Relaxed structures: GaAl3P2As2

In GaAl3P2As2, every P atom was replaced by N or Sb. Each began in the structure of GaAl3P2As2, and the atoms and the lattice relaxed within its symmetry.

GaAl3P2As2 (R3m), relaxed in PBEsol (Quantum ESPRESSO):
{"group": "R3m", "cell": {"a": 3.937, "c": 38.568}, "sites": [["Al", "3a", 0, 0, 0.0013], ["Al", "3a", 0, 0, 0.2485], ["Al", "3a", 0, 0, 0.7488], ["As", "3a", 0, 0, 0.3123], ["As", "3a", 0, 0, 0.8124], ["Ga", "3a", 0, 0, 0.5014], ["P", "3a", 0, 0, 0.0627], ["P", "3a", 0, 0, 0.5626]]}

GaAl3P2As2 (R3m), relaxed in AM05 (VASP):
{"group": "R3m", "cell": {"a": 3.942, "c": 38.621}, "sites": [["Al", "3a", 0, 0, 0.0013], ["Al", "3a", 0, 0, 0.2485], ["Al", "3a", 0, 0, 0.7488], ["As", "3a", 0, 0, 0.3123], ["As", "3a", 0, 0, 0.8125], ["Ga", "3a", 0, 0, 0.5013], ["P", "3a", 0, 0, 0.0627], ["P", "3a", 0, 0, 0.5625]]}

GaAl3P2As2 (R3m), relaxed in rSCAN (VASP):
{"group": "R3m", "cell": {"a": 3.938, "c": 38.566}, "sites": [["Al", "3a", 0, 0, 0.0012], ["Al", "3a", 0, 0, 0.2487], ["Al", "3a", 0, 0, 0.7488], ["As", "3a", 0, 0, 0.3124], ["As", "3a", 0, 0, 0.8124], ["Ga", "3a", 0, 0, 0.5013], ["P", "3a", 0, 0, 0.0627], ["P", "3a", 0, 0, 0.5627]]}

GaAl3P2As2 (R3m), relaxed in PBE+D3 (CP2K):
{"group": "R3m", "cell": {"a": 3.955, "c": 38.73}, "sites": [["Al", "3a", 0, 0, 0.0013], ["Al", "3a", 0, 0, 0.2487], ["Al", "3a", 0, 0, 0.7486], ["As", "3a", 0, 0, 0.3124], ["As", "3a", 0, 0, 0.8121], ["Ga", "3a", 0, 0, 0.5013], ["P", "3a", 0, 0, 0.0627], ["P", "3a", 0, 0, 0.5628]]}

GaAl3N2As2 (R3m), relaxed in PBEsol (Quantum ESPRESSO):
{"group": "R3m", "cell": {"a": 3.493, "c": 36.158}, "sites": [["Al", "3a", 0, 0, 0.01], ["Al", "3a", 0, 0, 0.2427], ["Al", "3a", 0, 0, 0.7419], ["As", "3a", 0, 0, 0.3105], ["As", "3a", 0, 0, 0.81], ["Ga", "3a", 0, 0, 0.509], ["N", "3a", 0, 0, 0.0625], ["N", "3a", 0, 0, 0.5634]]}

GaAl3N2As2 (R3m), relaxed in PBE+D3 (CP2K):
{"group": "R3m", "cell": {"a": 3.512, "c": 36.222}, "sites": [["Al", "3a", 0, 0, 0.2584], ["Al", "3a", 0, 0, 0.757], ["Al", "3a", 0, 0, 0.9902], ["As", "3a", 0, 0, 0.1902], ["As", "3a", 0, 0, 0.6892], ["Ga", "3a", 0, 0, 0.491], ["N", "3a", 0, 0, 0.4362], ["N", "3a", 0, 0, 0.9378]]}

GaAl3Sb2As2 (R3m), relaxed in AM05 (VASP):
{"group": "R3m", "cell": {"a": 4.196, "c": 41.153}, "sites": [["Al", "3a", 0, 0, 0.0027], ["Al", "3a", 0, 0, 0.2471], ["Al", "3a", 0, 0, 0.7473], ["As", "3a", 0, 0, 0.1873], ["As", "3a", 0, 0, 0.6873], ["Ga", "3a", 0, 0, 0.5024], ["Sb", "3a", 0, 0, 0.438], ["Sb", "3a", 0, 0, 0.9379]]}

GaAl3Sb2As2 (R3m), relaxed in rSCAN (VASP):
{"group": "R3m", "cell": {"a": 4.195, "c": 41.127}, "sites": [["Al", "3a", 0, 0, 0.2527], ["Al", "3a", 0, 0, 0.7528], ["Al", "3a", 0, 0, 0.9974], ["As", "3a", 0, 0, 0.3127], ["As", "3a", 0, 0, 0.8125], ["Ga", "3a", 0, 0, 0.4976], ["Sb", "3a", 0, 0, 0.0622], ["Sb", "3a", 0, 0, 0.5622]]}

GaAl3Sb2As2 (R3m), relaxed in PBE+D3 (CP2K):
{"group": "R3m", "cell": {"a": 4.218, "c": 41.29}, "sites": [["Al", "3a", 0, 0, 0.2528], ["Al", "3a", 0, 0, 0.7527], ["Al", "3a", 0, 0, 0.9974], ["As", "3a", 0, 0, 0.3128], ["As", "3a", 0, 0, 0.8124], ["Ga", "3a", 0, 0, 0.4974], ["Sb", "3a", 0, 0, 0.0623], ["Sb", "3a", 0, 0, 0.5623]]}
